Relaxed structures: Se

Biaxial strain was applied to pure Se in the (0001) plane. Positive strain is tensile. The atoms and the rest of the lattice relaxed, so that the only stress is the imposed one.

Se (P3121), +1.5% biaxial strain in the (0001) plane, relaxed in r2SCAN+D3(BJ) (VASP):
{"group": "P3_121", "cell": {"a": 4.381, "c": 4.99}, "sites": [["Se", "3a", 0, 0.2241, "2/3"]]}

Se (P3121), +1.5% biaxial strain in the (0001) plane, relaxed in rev-vdW-DF2 (VASP):
{"group": "P3_121", "cell": {"a": 4.174, "c": 5.122}, "sites": [["Se", "3a", 0, 0.2432, "2/3"]]}

Se (P3121), +1.5% biaxial strain in the (0001) plane, relaxed in LDA (GPAW) (doubtful: it relaxed to a cell whose proportions differ from the given one's by over 8%):
{"group": "P3_121", "cell": {"a": 3.985, "c": 5.079}, "sites": [["Se", "3a", 0, 0.2542, "2/3"]]}

Se (P3121), +1.5% biaxial strain in the (0001) plane, relaxed in r2SCAN+rVV10 (VASP):
{"group": "P3_121", "cell": {"a": 4.362, "c": 5.004}, "sites": [["Se", "3a", 0, 0.2257, "2/3"]]}

Se (P3121), +3% biaxial strain in the (0001) plane, relaxed in r2SCAN+D3(BJ) (VASP):
{"group": "P3_121", "cell": {"a": 4.446, "c": 4.962}, "sites": [["Se", "3a", 0, 0.2213, "2/3"]]}

Se (P3121), +3% biaxial strain in the (0001) plane, relaxed in rev-vdW-DF2 (VASP):
{"group": "P3_121", "cell": {"a": 4.236, "c": 5.083}, "sites": [["Se", "3a", 0, 0.24, "2/3"]]}

Se (P3121), +3% biaxial strain in the (0001) plane, relaxed in LDA (GPAW) (doubtful: it relaxed to a cell whose proportions differ from the given one's by over 8%):
{"group": "P3_121", "cell": {"a": 4.044, "c": 5.034}, "sites": [["Se", "3a", 0, 0.2509, "2/3"]]}

Se (P3121), +3% biaxial strain in the (0001) plane, relaxed in r2SCAN+rVV10 (VASP):
{"group": "P3_121", "cell": {"a": 4.426, "c": 4.973}, "sites": [["Se", "3a", 0, 0.2229, "2/3"]]}

Se (P3121), +4.5% biaxial strain in the (0001) plane, relaxed in r2SCAN+D3(BJ) (VASP) (doubtful: two programs disagree under rev-vdW-DF2):
{"group": "P3_121", "cell": {"a": 4.511, "c": 4.937}, "sites": [["Se", "3a", 0, 0.2184, "2/3"]]}

Se (P3121), +4.5% biaxial strain in the (0001) plane, relaxed in rev-vdW-DF2 (VASP) (doubtful: two programs disagree under rev-vdW-DF2):
{"group": "P3_121", "cell": {"a": 4.298, "c": 5.048}, "sites": [["Se", "3a", 0, 0.2368, "2/3"]]}

Se (P3121), +4.5% biaxial strain in the (0001) plane, relaxed in LDA (GPAW) (doubtful: it relaxed to a cell whose proportions differ from the given one's by over 8%):
{"group": "P3_121", "cell": {"a": 4.103, "c": 4.992}, "sites": [["Se", "3a", 0, 0.2476, "2/3"]]}

Se (P3121), +4.5% biaxial strain in the (0001) plane, relaxed in r2SCAN+rVV10 (VASP):
{"group": "P3_121", "cell": {"a": 4.491, "c": 4.946}, "sites": [["Se", "3a", 0, 0.22, "2/3"]]}

Se (P3121), +4.5% biaxial strain in the (0001) plane, other dimensions held, relaxed in r2SCAN+D3(BJ) (VASP):
{"group": "P3_121", "cell": {"a": 4.511, "c": 5.021}, "sites": [["Se", "3a", 0, 0.216, "2/3"]]}

Se (P3121), +4.5% biaxial strain in the (0001) plane, other dimensions held, relaxed in rev-vdW-DF2 (VASP):
{"group": "P3_121", "cell": {"a": 4.298, "c": 5.165}, "sites": [["Se", "3a", 0, 0.2328, "2/3"]]}

Se (P3121), +4.5% biaxial strain in the (0001) plane, other dimensions held, relaxed in LDA (GPAW) (doubtful: it relaxed to a cell whose proportions differ from the given one's by over 8%):
{"group": "P3_121", "cell": {"a": 4.103, "c": 5.126}, "sites": [["Se", "3a", 0, 0.2426, "2/3"]]}

Se (P3121), +4.5% biaxial strain in the (0001) plane, other dimensions held, relaxed in r2SCAN+rVV10 (VASP):
{"group": "P3_121", "cell": {"a": 4.491, "c": 5.039}, "sites": [["Se", "3a", 0, 0.2173, "2/3"]]}
